Relaxed structures: NbMo2N3

Biaxial strain was applied to NbMo2N3 in the (10-10) plane. Positive strain is tensile. The atoms and the rest of the lattice relaxed, so that the only stress is the imposed one.

NbMo2N3 (P-6m2), -1% biaxial strain in the (10-10) plane, relaxed in r2SCAN (VASP):
{"group": "Amm2", "cell": {"a": 17.017, "b": 2.849, "c": 5.028}, "sites": [["Mo", "4c", 0.2536, 0, 0.0004], ["Mo", "4c", 0.4179, 0, 0.9996], ["N", "2a", 0, 0, 0.6692], ["N", "2b", 0.5, 0, 0.3305], ["N", "4c", 0.1713, 0, 0.3304], ["N", "4c", 0.3357, 0, 0.6689], ["Nb", "4c", 0.0856, 0, 0.0009]]}

NbMo2N3 (P-6m2), -1% biaxial strain in the (10-10) plane, relaxed in PBEsol (VASP):
{"group": "Amm2", "cell": {"a": 16.913, "b": 2.828, "c": 4.99}, "sites": [["Mo", "4c", 0.2535, 0, 0.0004], ["Mo", "4c", 0.4179, 0, 0.9996], ["N", "2a", 0, 0, 0.6692], ["N", "2b", 0.5, 0, 0.3306], ["N", "4c", 0.1715, 0, 0.3305], ["N", "4c", 0.3358, 0, 0.6689], ["Nb", "4c", 0.0856, 0, 0.0007]]}

NbMo2N3 (P-6m2), -0.5% biaxial strain in the (10-10) plane, relaxed in r2SCAN (VASP):
{"group": "Amm2", "cell": {"a": 17.103, "b": 2.863, "c": 5.006}, "sites": [["Mo", "4c", 0.2536, 0, 0.0003], ["Mo", "4c", 0.4179, 0, 0.9998], ["N", "2a", 0, 0, 0.6679], ["N", "2b", 0.5, 0, 0.3319], ["N", "4c", 0.1713, 0, 0.3318], ["N", "4c", 0.3357, 0, 0.6678], ["Nb", "4c", 0.0856, 0, 0.0005]]}

NbMo2N3 (P-6m2), -0.5% biaxial strain in the (10-10) plane, relaxed in PBEsol (VASP):
{"group": "Amm2", "cell": {"a": 16.999, "b": 2.842, "c": 4.968}, "sites": [["Mo", "4c", 0.2535, 0, 0.0002], ["Mo", "4c", 0.4179, 0, 0.9998], ["N", "2a", 0, 0, 0.6679], ["N", "2b", 0.5, 0, 0.332], ["N", "4c", 0.1715, 0, 0.3319], ["N", "4c", 0.3358, 0, 0.6678], ["Nb", "4c", 0.0855, 0, 0.0004]]}

NbMo2N3 (P-6m2), +0.5% biaxial strain in the (10-10) plane, relaxed in r2SCAN (VASP):
{"group": "Amm2", "cell": {"a": 17.275, "b": 2.892, "c": 4.963}, "sites": [["Mo", "4c", 0.0821, 0, 0.9998], ["Mo", "4c", 0.2465, 0, 0.0003], ["N", "2a", 0, 0, 0.6653], ["N", "2b", 0.5, 0, 0.3345], ["N", "4c", 0.1643, 0, 0.3344], ["N", "4c", 0.3287, 0, 0.6652], ["Nb", "4c", 0.4145, 0, 0.0005]]}

NbMo2N3 (P-6m2), +0.5% biaxial strain in the (10-10) plane, relaxed in PBEsol (VASP):
{"group": "Amm2", "cell": {"a": 17.169, "b": 2.87, "c": 4.927}, "sites": [["Mo", "4c", 0.0821, 0, 0.9998], ["Mo", "4c", 0.2466, 0, 0.0002], ["N", "2a", 0, 0, 0.6654], ["N", "2b", 0.5, 0, 0.3345], ["N", "4c", 0.1642, 0, 0.3344], ["N", "4c", 0.3285, 0, 0.6653], ["Nb", "4c", 0.4145, 0, 0.0004]]}

NbMo2N3 (P-6m2), +1% biaxial strain in the (10-10) plane, relaxed in r2SCAN (VASP):
{"group": "Amm2", "cell": {"a": 17.361, "b": 2.906, "c": 4.943}, "sites": [["Mo", "4c", 0.0821, 0, 0.9997], ["Mo", "4c", 0.2466, 0, 0.0004], ["N", "2a", 0, 0, 0.6641], ["N", "2b", 0.5, 0, 0.3354], ["N", "4c", 0.1643, 0, 0.3354], ["N", "4c", 0.3287, 0, 0.6639], ["Nb", "4c", 0.4145, 0, 0.0008]]}

NbMo2N3 (P-6m2), +1% biaxial strain in the (10-10) plane, relaxed in PBEsol (VASP):
{"group": "Amm2", "cell": {"a": 17.255, "b": 2.885, "c": 4.908}, "sites": [["Mo", "4c", 0.0821, 0, 0.9998], ["Mo", "4c", 0.2466, 0, 0.0003], ["N", "2a", 0, 0, 0.6642], ["N", "2b", 0.5, 0, 0.3354], ["N", "4c", 0.1642, 0, 0.3355], ["N", "4c", 0.3285, 0, 0.664], ["Nb", "4c", 0.4146, 0, 0.0006]]}

NbMo2N3 (P-6m2), +1% biaxial strain in the (10-10) plane, other dimensions held, relaxed in r2SCAN (VASP):
{"group": "Amm2", "cell": {"a": 17.361, "b": 2.906, "c": 4.984}, "sites": [["Mo", "4c", 0.0821, 0, 0.9998], ["Mo", "4c", 0.2465, 0, 0.0003], ["N", "2a", 0, 0, 0.6653], ["N", "2b", 0.5, 0, 0.3345], ["N", "4c", 0.1643, 0, 0.3344], ["N", "4c", 0.3287, 0, 0.6651], ["Nb", "4c", 0.4145, 0, 0.0005]]}

NbMo2N3 (P-6m2), +1% biaxial strain in the (10-10) plane, other dimensions held, relaxed in PBEsol (VASP):
{"group": "Amm2", "cell": {"a": 17.255, "b": 2.885, "c": 4.947}, "sites": [["Mo", "4c", 0.0821, 0, 0.9998], ["Mo", "4c", 0.2465, 0, 0.0002], ["N", "2a", 0, 0, 0.6653], ["N", "2b", 0.5, 0, 0.3345], ["N", "4c", 0.1642, 0, 0.3345], ["N", "4c", 0.3285, 0, 0.6652], ["Nb", "4c", 0.4145, 0, 0.0004]]}
